Relaxed structures: BaO

The amount of Br in BaO was varied, by putting it in place of one O atom in cells of 72, 48 and 32 atoms. In each cell the atoms and the lattice relaxed.

BaO (P63/mmc), relaxed in r2SCAN+D3(BJ)-ATM:
{"group": "P6_3/mmc", "cell": {"a": 3.774, "c": 6.598}, "sites": [["Ba", "2c", "1/3", "2/3", 0.25], ["O", "2a", 0, 0, 0]]}

Br substituting for O in BaO (P63/mmc), 2.78% Br, relaxed in r2SCAN:
{"group": "P-3m1", "cell": {"a": 11.43, "c": 13.338}, "sites": [["Ba", "6i", 0.1111, 0.5555, 0.6281], ["Ba", "6i", 0.1113, 0.5556, 0.1249], ["Ba", "6i", 0.1116, 0.2231, 0.6228], ["Ba", "6i", 0.1215, 0.243, 0.1419], ["Ba", "6i", 0.2217, 0.4433, 0.8784], ["Ba", "6i", 0.224, 0.448, 0.3808], ["Br", "1a", 0, 0, 0], ["O", "1b", 0, 0, 0.5], ["O", "2c", 0, 0, 0.2488], ["O", "2d", "1/3", "2/3", 0.0015], ["O", "2d", "1/3", "2/3", 0.2514], ["O", "2d", "1/3", "2/3", 0.5019], ["O", "2d", "1/3", "2/3", 0.7521], ["O", "6g", 0, 0.3371, 0], ["O", "6h", 0, 0.3324, 0.5], ["O", "12j", 0.0009, 0.3362, 0.2525]]}

Br substituting for O in BaO (P63/mmc), 2.78% Br, relaxed in PBEsol:
{"group": "P-3m1", "cell": {"a": 11.301, "c": 13.177}, "sites": [["Ba", "6i", 0.1112, 0.5556, 0.6281], ["Ba", "6i", 0.1113, 0.5556, 0.125], ["Ba", "6i", 0.1115, 0.2231, 0.6229], ["Ba", "6i", 0.1214, 0.2428, 0.1416], ["Ba", "6i", 0.2216, 0.4432, 0.8785], ["Ba", "6i", 0.224, 0.4479, 0.3808], ["Br", "1a", 0, 0, 0], ["O", "1b", 0, 0, 0.5], ["O", "2c", 0, 0, 0.2482], ["O", "2d", "1/3", "2/3", 0.0013], ["O", "2d", "1/3", "2/3", 0.2512], ["O", "2d", "1/3", "2/3", 0.5017], ["O", "2d", "1/3", "2/3", 0.7518], ["O", "6g", 0, 0.337, 0], ["O", "6h", 0, 0.3321, 0.5], ["O", "12j", 0.0008, 0.3363, 0.2526]]}

Br substituting for O in BaO (P63/mmc), 2.78% Br, relaxed in r2SCAN+D3(BJ)-ATM:
{"group": "P-3m1", "cell": {"a": 11.389, "c": 13.298}, "sites": [["Ba", "6i", 0.1112, 0.5556, 0.6279], ["Ba", "6i", 0.1112, 0.5556, 0.1248], ["Ba", "6i", 0.1115, 0.2231, 0.6229], ["Ba", "6i", 0.1215, 0.2431, 0.1416], ["Ba", "6i", 0.2217, 0.4433, 0.8781], ["Ba", "6i", 0.2239, 0.4479, 0.3806], ["Br", "1a", 0, 0, 0], ["O", "1b", 0, 0, 0.5], ["O", "2c", 0, 0, 0.2486], ["O", "2d", "1/3", "2/3", 0.0014], ["O", "2d", "1/3", "2/3", 0.2511], ["O", "2d", "1/3", "2/3", 0.5017], ["O", "2d", "1/3", "2/3", 0.7519], ["O", "6g", 0, 0.3368, 0], ["O", "6h", 0, 0.3324, 0.5], ["O", "12j", 0.0007, 0.3363, 0.2525]]}

Br substituting for O in BaO (P63/mmc), 4.17% Br, relaxed in r2SCAN:
{"group": "R-3", "cell": {"a": 13.237, "c": 20.12}, "sites": [["Ba", "18f", 0.0008, 0.8182, 0.0957], ["Ba", "18f", 0.0025, 0.3308, 0.0776], ["Ba", "18f", 0.0026, 0.1662, 0.2523], ["Ba", "18f", 0.0029, 0.8367, 0.4179], ["Br", "3a", 0, 0, 0], ["O", "3b", 0, 0, 0.5], ["O", "6c", 0, 0, 0.1668], ["O", "6c", 0, 0, 0.3333], ["O", "9d", 0, 0.5, 0.5], ["O", "9e", 0, 0.5, 0], ["O", "18f", 0.003, 0.4989, 0.1644], ["O", "18f", 0.006, 0.5027, 0.3332]]}

Br substituting for O in BaO (P63/mmc), 4.17% Br, relaxed in PBEsol:
{"group": "R-3", "cell": {"a": 13.086, "c": 19.876}, "sites": [["Ba", "18f", 0.0009, 0.8185, 0.0955], ["Ba", "18f", 0.0024, 0.3308, 0.0776], ["Ba", "18f", 0.0025, 0.1663, 0.2522], ["Ba", "18f", 0.0027, 0.8365, 0.4179], ["Br", "3a", 0, 0, 0], ["O", "3b", 0, 0, 0.5], ["O", "6c", 0, 0, 0.1662], ["O", "6c", 0, 0, 0.333], ["O", "9d", 0, 0.5, 0.5], ["O", "9e", 0, 0.5, 0], ["O", "18f", 0.0032, 0.4992, 0.1645], ["O", "18f", 0.0059, 0.5027, 0.3333]]}

Br substituting for O in BaO (P63/mmc), 4.17% Br, relaxed in r2SCAN+D3(BJ)-ATM:
{"group": "R-3", "cell": {"a": 13.188, "c": 20.054}, "sites": [["Ba", "18f", 0.0009, 0.8181, 0.0954], ["Ba", "18f", 0.0024, 0.3309, 0.0778], ["Ba", "18f", 0.0026, 0.1663, 0.252], ["Ba", "18f", 0.0027, 0.8367, 0.4177], ["Br", "3a", 0, 0, 0], ["O", "3b", 0, 0, 0.5], ["O", "6c", 0, 0, 0.1665], ["O", "6c", 0, 0, 0.3331], ["O", "9d", 0, 0.5, 0.5], ["O", "9e", 0, 0.5, 0], ["O", "18f", 0.0032, 0.4995, 0.1645], ["O", "18f", 0.0055, 0.5025, 0.3333]]}

Br substituting for O in BaO (P63/mmc), 4.17% Br, relaxed in HSE06:
{"group": "R-3", "cell": {"a": 13.217, "c": 20.072}, "sites": [["Ba", "18f", 0.0006, 0.8183, 0.0962], ["Ba", "18f", 0.0024, 0.3304, 0.0772], ["Ba", "18f", 0.0028, 0.1661, 0.2526], ["Ba", "18f", 0.0033, 0.8368, 0.4181], ["Br", "3a", 0, 0, 0], ["O", "3b", 0, 0, 0.5], ["O", "6c", 0, 0, 0.1671], ["O", "6c", 0, 0, 0.3334], ["O", "9d", 0, 0.5, 0.5], ["O", "9e", 0, 0.5, 0], ["O", "18f", 0.0027, 0.4973, 0.1644], ["O", "18f", 0.007, 0.5032, 0.3331]]}

Br substituting for O in BaO (P63/mmc), 6.25% Br, spin-polarized, relaxed in r2SCAN:
{"group": "C2/m", "cell": {"a": 13.353, "b": 15.297, "c": 9.477, "beta": 134.61}, "sites": [["Ba", "4i", 0.1825, 0.5, 0.728], ["Ba", "4i", 0.2102, 0, 0.7602], ["Ba", "8j", 0.0433, 0.376, 0.2458], ["Ba", "8j", 0.0522, 0.1361, 0.2876], ["Ba", "8j", 0.2177, 0.2553, 0.7655], ["Br", "2a", 0, 0, 0], ["O", "2b", 0, 0.5, 0], ["O", "4f", 0.25, 0.25, 0.5], ["O", "4g", 0, 0.2535, 0], ["O", "4h", 0, 0.1296, 0.5], ["O", "4h", 0, 0.376, 0.5], ["O", "4i", 0.2461, 0, 0.5007], ["O", "8j", 0.2435, 0.3736, 0.9991]]}

Br substituting for O in BaO (P63/mmc), 6.25% Br, spin-polarized, relaxed in PBEsol:
{"group": "C2/m", "cell": {"a": 13.197, "b": 15.123, "c": 9.366, "beta": 134.63}, "sites": [["Ba", "4i", 0.1828, 0.5, 0.7284], ["Ba", "4i", 0.2102, 0, 0.7599], ["Ba", "8j", 0.0432, 0.3759, 0.246], ["Ba", "8j", 0.052, 0.1359, 0.2869], ["Ba", "8j", 0.2174, 0.2551, 0.7652], ["Br", "2a", 0, 0, 0], ["O", "2b", 0, 0.5, 0], ["O", "4f", 0.25, 0.25, 0.5], ["O", "4g", 0, 0.2535, 0], ["O", "4h", 0, 0.1294, 0.5], ["O", "4h", 0, 0.3757, 0.5], ["O", "4i", 0.2456, 0, 0.4993], ["O", "8j", 0.2434, 0.3737, 0.9991]]}

Br substituting for O in BaO (P63/mmc), 6.25% Br, spin-polarized, relaxed in r2SCAN+D3(BJ)-ATM:
{"group": "C2/m", "cell": {"a": 13.302, "b": 15.245, "c": 9.444, "beta": 134.6}, "sites": [["Ba", "4i", 0.1825, 0.5, 0.7282], ["Ba", "4i", 0.21, 0, 0.7595], ["Ba", "8j", 0.0434, 0.376, 0.2461], ["Ba", "8j", 0.0516, 0.1362, 0.2864], ["Ba", "8j", 0.2173, 0.2551, 0.7648], ["Br", "2a", 0, 0, 0], ["O", "2b", 0, 0.5, 0], ["O", "4f", 0.25, 0.25, 0.5], ["O", "4g", 0, 0.2532, 0], ["O", "4h", 0, 0.1294, 0.5], ["O", "4h", 0, 0.3753, 0.5], ["O", "4i", 0.2464, 0, 0.5], ["O", "8j", 0.2438, 0.3738, 0.9991]]}
